Relaxed structures: Nb2O5

Biaxial strain was applied to Nb2O5 in the (001) plane. Positive strain is tensile. The atoms and the rest of the lattice relaxed, so that the only stress is the imposed one.

Nb2O5 (Pmmn), -1.2% biaxial strain in the (001) plane, relaxed in PBE (VASP):
{"group": "Pmmn", "origin": 2, "cell": {"a": 3.794, "b": 12.851, "c": 4.046}, "sites": [["Nb", "4e", 0.25, 0.1037, 0.9198], ["O", "2a", 0.25, 0.25, 0.9841], ["O", "4e", 0.25, 0.1022, 0.4809], ["O", "4e", 0.25, 0.5655, 0.0067]]}

Nb2O5 (Pmmn), +1.2% biaxial strain in the (001) plane, relaxed in PBE (VASP):
{"group": "Pmmn", "origin": 2, "cell": {"a": 3.886, "b": 13.163, "c": 3.982}, "sites": [["Nb", "4e", 0.25, 0.1043, 0.9417], ["O", "2a", 0.25, 0.25, 0.9898], ["O", "4e", 0.25, 0.102, 0.4921], ["O", "4e", 0.25, 0.5654, 0.0043]]}

Nb2O5 (Pmmn), +2.4% biaxial strain in the (001) plane, relaxed in PBE (VASP):
{"group": "Pmmn", "origin": 2, "cell": {"a": 3.932, "b": 13.319, "c": 3.96}, "sites": [["Nb", "4e", 0.25, 0.1045, 0.9494], ["O", "2a", 0.25, 0.25, 0.9916], ["O", "4e", 0.25, 0.1018, 0.4959], ["O", "4e", 0.25, 0.5655, 0.0033]]}

Nb2O5 (Pmmn), +2.4% biaxial strain in the (001) plane, other dimensions held, relaxed in PBE (VASP):
{"group": "Pmmn", "origin": 2, "cell": {"a": 3.932, "b": 13.319, "c": 4.01}, "sites": [["Nb", "4e", 0.25, 0.1045, 0.944], ["O", "2a", 0.25, 0.25, 0.9909], ["O", "4e", 0.25, 0.1023, 0.4982], ["O", "4e", 0.25, 0.5653, 0.0038]]}
